Computed properties of MgHg2PbS4 (P3m1)

This crystal was modelled from MgCd2ZnS4 (P3m1; itself made from ZnS by substitution) by rearranging the Mg and Cd atoms into a pattern of space group P3m1, then replacing Cd by Hg, then replacing Zn by Pb.

PBEsol: plane-wave DFT (VASP), gave the structure
HSE06@PBE: hybrid DFT (GPAW), at the PBEsol geometry

Computing times, on virtual CPUs of a shared server
Method | k-points | One run
PBEsol (VASP) | 7×7×1 | not given
GLLB-SC (GPAW) | 7×7×1 | 4.1 min on 2 CPUs
HSE06@PBE (GPAW) | 4×4×1 | 3.4 min on 6 CPUs
One run is the wall time to compute the 16-atom cell from scratch, at fixed geometry with those k-points, plus any analysis of its bands, orbitals and charges, which differs between methods.

A machine-learned potential finds that this structure, once disturbed, distorts and gains at least 27 meV per atom. Spin-orbit coupling is left out of the properties listed below, though the crystal holds Hg and Pb. The formation energy's elemental references include the S8 molecule.

The crystal is trigonal (P3m1). Its primitive cell in POSCAR format:
MgHg2PbS4
1.0
2.0774 3.5981 0
2.0774 -3.5981 0
0 0 -28.5647
Hg S Pb Mg
4 8 2 2
Direct
0 0 0.37
0 0 0.8805
0.3333 0.6667 0.7612
0.3333 0.6667 0.4886
0 0 0.4609
0 0 0.9713
0.6667 0.3333 0.2322
0.6667 0.3333 0.7324
0.3333 0.6667 0.3426
0.3333 0.6667 0.8517
0.3333 0.6667 0.0787
0.3333 0.6667 0.5794
0.6667 0.3333 0.1262
0.6667 0.3333 0.6269
0.3333 0.6667 0.2559
0.3333 0.6667 0.9915

Band gap (eV): PBEsol gives 0.45, HSE06@PBE gives 1.35
Formation energy (eV/atom): PBEsol gives −0.493
Volume per atom (Å³): PBEsol gives 26.69
Harmonic-mean electron mass (m_e): PBEsol gives 0.119

In PBEsol the gap is direct; the valence edge is mainly S p and Hg d; the conduction edge is mainly Hg s, S s and S p.

At 0 K, the machine-learned potential MACE-MPA-0+D3(BJ) finds a vibration that is very soft or unstable.